Relaxed structures: Cd3Zn2Se4Te

One point defect at a time was put into Cd3Zn2Se4Te: Se-on-Cd antisite (site 2 of 3); Cd vacancy (site 3 of 3). The perfect cell has 30 atoms. Its lattice was held, and the atoms relaxed.

Cd3Zn2Se4Te (Cm), relaxed in r2SCAN:
{"group": "Cm", "cell": {"a": 7.358, "b": 4.248, "c": 17.776, "beta": 97.93}, "sites": [["Cd", "2a", 0.1992, 0, 0.5974], ["Cd", "2a", 0.2977, 0.5, 0.3934], ["Cd", "2a", 0.3962, 0, 0.1881], ["Se", "2a", 0.1493, 0, 0.4482], ["Se", "2a", 0.2479, 0.5, 0.2433], ["Se", "2a", 0.3457, 0, 0.0376], ["Se", "2a", 0.4527, 0.5, 0.8581], ["Te", "2a", 0.0562, 0.5, 0.6684], ["Zn", "2a", 0.106, 0.5, 0.818], ["Zn", "2a", 0.499, 0.5, 0.9975]]}

Cd3Zn2Se4Te (Cm), relaxed in PBEsol:
{"group": "Cm", "cell": {"a": 7.302, "b": 4.216, "c": 17.629, "beta": 97.94}, "sites": [["Cd", "2a", 0.1988, 0, 0.5962], ["Cd", "2a", 0.2975, 0.5, 0.3928], ["Cd", "2a", 0.3962, 0, 0.1882], ["Se", "2a", 0.1492, 0, 0.4478], ["Se", "2a", 0.2479, 0.5, 0.2431], ["Se", "2a", 0.3457, 0, 0.0376], ["Se", "2a", 0.4527, 0.5, 0.8581], ["Te", "2a", 0.0562, 0.5, 0.6685], ["Zn", "2a", 0.1065, 0.5, 0.8195], ["Zn", "2a", 0.4993, 0.5, 0.9985]]}

A neutral Se-on-Cd antisite (site 2 of 3) in Cd3Zn2Se4Te (Cm), 30-atom cell, relaxed in r2SCAN:
30
Lattice="-6.3726 -3.6792 0 -6.3726 3.6792 0 -2.1242 -1.2264 -17.6064" pbc="T T T"
Zn -8.476 -4.882 -17.566
Zn -10.595 -1.212 -17.552
Zn -6.342 -1.221 -17.566
Se -10.56 -1.191 -15.103
Se -6.311 -1.199 -15.115
Se -2.069 -1.187 -15.115
Zn -6.312 1.261 -14.454
Zn -8.43 -2.421 -14.394
Zn -4.187 -2.411 -14.394
Te -8.318 -2.323 -11.762
Te -10.419 1.316 -11.762
Te -6.219 1.315 -11.837
Cd -12.551 0.076 -10.58
Cd -4.085 0.13 -10.58
Cd -8.26 0.137 -10.459
Se -8.702 -0.119 -7.956
Se -6.493 -3.717 -7.939
Se -4.341 -0.085 -7.939
Cd -6.566 -1.167 -6.969
Cd -8.542 2.256 -6.969
Se -11.396 -1.674 -6.661
Se -6.399 -1.239 -4.322
Se -8.52 2.437 -4.322
Se -10.682 -1.262 -4.124
Cd -8.479 -2.488 -3.322
Cd -4.27 -2.419 -3.322
Cd -6.46 1.176 -3.258
Se -8.473 -2.439 -0.669
Se -4.225 -2.44 -0.669
Se -6.36 1.234 -0.622

A neutral Se-on-Cd antisite (site 2 of 3) in Cd3Zn2Se4Te (Cm), 30-atom cell, relaxed in PBEsol:
30
Lattice="-6.324 -3.6512 0 -6.324 3.6512 0 -2.108 -1.2171 -17.46" pbc="T T T"
Zn -8.423 -4.847 -17.428
Zn -10.529 -1.21 -17.411
Zn -6.301 -1.22 -17.428
Se -10.491 -1.188 -14.971
Se -6.273 -1.197 -14.985
Se -2.065 -1.183 -14.985
Zn -8.376 -2.409 -14.27
Zn -4.166 -2.398 -14.27
Zn -6.277 1.244 -14.334
Te -8.243 -2.29 -11.655
Te -10.32 1.309 -11.655
Te -6.151 1.317 -11.732
Cd -12.445 0.09 -10.479
Cd -4.037 0.131 -10.479
Cd -8.17 0.151 -10.357
Se -6.436 -3.659 -7.867
Se -8.678 -0.142 -7.886
Se -4.279 -0.093 -7.867
Cd -6.509 -1.12 -6.931
Cd -8.44 2.225 -6.931
Se -11.293 -1.652 -6.592
Se -6.352 -1.224 -4.298
Se -8.452 2.413 -4.298
Se -10.615 -1.26 -4.092
Cd -8.412 -2.473 -3.308
Cd -4.24 -2.397 -3.308
Cd -6.425 1.159 -3.219
Se -8.421 -2.425 -0.674
Se -10.526 1.222 -0.674
Se -6.321 1.219 -0.609

A neutral Cd vacancy (site 3 of 3) in Cd3Zn2Se4Te (Cm), 30-atom cell, relaxed in r2SCAN:
29
Lattice="-6.3726 -3.6792 0 -6.3726 3.6792 0 -2.1242 -1.2264 -17.6064" pbc="T T T"
Zn -10.613 -1.233 -17.533
Zn -6.374 -1.216 -17.533
Zn -2.136 -1.233 -17.532
Se -10.604 -1.239 -15.058
Se -6.375 -1.205 -15.058
Se -2.147 -1.24 -15.056
Zn -8.49 -2.459 -14.307
Zn -4.262 -2.461 -14.306
Zn -6.375 1.236 -14.307
Te -8.176 -2.636 -11.662
Te -4.575 -2.642 -11.658
Te -6.371 1.596 -11.662
Cd -8.498 0.001 -10.58
Cd -4.248 -0.002 -10.58
Se -6.372 -3.679 -8.143
Se -8.493 0.001 -7.927
Se -4.245 0.003 -7.927
Cd -6.368 -1.342 -7.009
Cd -10.719 -1.165 -7.009
Cd -2.023 -1.168 -7.007
Se -10.615 -1.221 -4.325
Se -6.365 -1.224 -4.325
Se -2.128 -1.229 -4.323
Cd -8.489 -2.454 -3.344
Cd -4.251 -2.454 -3.32
Cd -6.37 1.234 -3.344
Se -8.498 -2.453 -0.663
Se -6.374 1.226 -0.663
Se -4.25 -2.454 -0.635

A neutral Cd vacancy (site 3 of 3) in Cd3Zn2Se4Te (Cm), 30-atom cell, relaxed in PBEsol:
29
Lattice="-6.324 -3.6512 0 -6.324 3.6512 0 -2.108 -1.2171 -17.46" pbc="T T T"
Zn -10.531 -1.224 -17.384
Zn -6.326 -1.206 -17.384
Zn -2.121 -1.224 -17.384
Se -10.52 -1.231 -14.917
Se -6.326 -1.193 -14.917
Se -2.134 -1.232 -14.916
Zn -8.421 -2.443 -14.165
Zn -4.234 -2.445 -14.163
Zn -6.326 1.231 -14.165
Te -8.081 -2.636 -11.537
Te -4.575 -2.641 -11.533
Te -6.323 1.622 -11.537
Cd -8.434 0 -10.507
Cd -4.217 -0.002 -10.507
Se -6.323 -3.651 -8.123
Se -8.427 0.002 -7.867
Se -4.212 0.003 -7.867
Cd -6.318 -1.337 -6.967
Cd -10.641 -1.152 -6.967
Cd -2.003 -1.156 -6.964
Se -10.536 -1.21 -4.301
Se -6.316 -1.217 -4.301
Se -2.11 -1.218 -4.3
Cd -8.425 -2.434 -3.324
Cd -4.217 -2.435 -3.298
Cd -6.321 1.223 -3.324
Se -8.434 -2.435 -0.661
Se -6.325 1.216 -0.661
Se -4.218 -2.435 -0.63
